Relaxed structures: TiCo2Ta

Shear strain was applied to TiCo2Ta between [001] and [110]. The strain is the decrease of the right angle between them, in hundredths of a radian. Indices refer to the conventional cell of the ordered crystal (P4/mmm). On the cubic axes of the simpler crystal in which Ta and Ti aren't told apart, [001] is of the type <100> and [110] is of the type <100>. Only the atoms relaxed in the strained cells.

TiCo2Ta (P4/mmm), spin-polarized, relaxed in PBEsol (VASP):
{"group": "P4/mmm", "cell": {"a": 4.248, "c": 2.958}, "sites": [["Co", "2e", 0, 0.5, 0.5], ["Ta", "1c", 0.5, 0.5, 0], ["Ti", "1a", 0, 0, 0]]}

TiCo2Ta (P4/mmm), +1.2% shear strain between [001] and [110], spin-polarized, relaxed in PBEsol (VASP):
{"group": "C2/m", "cell": {"a": 6.008, "b": 6.008, "c": 2.958, "beta": 90.69}, "sites": [["Co", "4f", 0.25, 0.25, 0.5], ["Ta", "2b", 0, 0.5, 0], ["Ti", "2a", 0, 0, 0]]}

TiCo2Ta (P4/mmm), +2.4% shear strain between [001] and [110], spin-polarized, relaxed in PBEsol (VASP):
{"group": "C2/m", "cell": {"a": 6.008, "b": 6.008, "c": 2.958, "beta": 91.38}, "sites": [["Co", "4f", 0.25, 0.25, 0.5], ["Ta", "2b", 0, 0.5, 0], ["Ti", "2a", 0, 0, 0]]}

TiCo2Ta (P4/mmm), +3.6% shear strain between [001] and [110], spin-polarized, relaxed in PBEsol (VASP):
{"group": "C2/m", "cell": {"a": 6.009, "b": 6.008, "c": 2.959, "beta": 92.06}, "sites": [["Co", "4f", 0.25, 0.25, 0.5], ["Ta", "2b", 0, 0.5, 0], ["Ti", "2a", 0, 0, 0]]}
